Relaxed structures: Lu2Zr2O7

In Lu2Zr2O7, every Zr atom was replaced by V or Nb. Each began in the structure of Lu2Zr2O7, and the atoms and the lattice relaxed within its symmetry.

Lu2V2O7 (Fd-3m), spin-polarized, relaxed in r2SCAN (VASP):
{"group": "Fd-3m", "origin": 2, "cell": {"a": 9.919}, "sites": [["Lu", "16c", 0, 0, 0], ["O", "8a", 0.125, 0.125, 0.125], ["O", "48f", 0.0819, 0.375, 0.875], ["V", "16d", 0, 0, 0.5]]}

Lu2V2O7 (Fd-3m), spin-polarized, relaxed in PBEsol (VASP):
{"group": "Fd-3m", "origin": 2, "cell": {"a": 9.873}, "sites": [["Lu", "16c", 0, 0, 0], ["O", "8a", 0.125, 0.125, 0.125], ["O", "48f", 0.0802, 0.375, 0.875], ["V", "16d", 0, 0, 0.5]]}

Lu2Nb2O7 (Fd-3m), unstable to distortion according to a learned potential, relaxed in r2SCAN (VASP):
{"group": "Fd-3m", "origin": 2, "cell": {"a": 10.176}, "sites": [["Lu", "16c", 0, 0, 0], ["Nb", "16d", 0, 0, 0.5], ["O", "8a", 0.125, 0.125, 0.125], ["O", "48f", 0.0974, 0.375, 0.875]]}

Lu2Nb2O7 (Fd-3m), unstable to distortion according to a learned potential, relaxed in PBEsol (VASP):
{"group": "Fd-3m", "origin": 2, "cell": {"a": 10.13}, "sites": [["Lu", "16c", 0, 0, 0], ["Nb", "16d", 0, 0, 0.5], ["O", "8a", 0.125, 0.125, 0.125], ["O", "48f", 0.0975, 0.375, 0.875]]}

Lu2V2O7 (Fd-3m), held on the lattice of Lu2Zr2O7, spin-polarized, relaxed in r2SCAN (VASP):
{"group": "Fd-3m", "origin": 2, "cell": {"a": 10.412}, "sites": [["Lu", "16c", 0, 0, 0], ["O", "8a", 0.125, 0.125, 0.125], ["O", "48f", 0.0789, 0.375, 0.875], ["V", "16d", 0, 0, 0.5]]}

Lu2V2O7 (Fd-3m), held on the lattice of Lu2Zr2O7, spin-polarized, relaxed in PBEsol (VASP):
{"group": "Fd-3m", "origin": 2, "cell": {"a": 10.36}, "sites": [["Lu", "16c", 0, 0, 0], ["O", "8a", 0.125, 0.125, 0.125], ["O", "48f", 0.0762, 0.375, 0.875], ["V", "16d", 0, 0, 0.5]]}
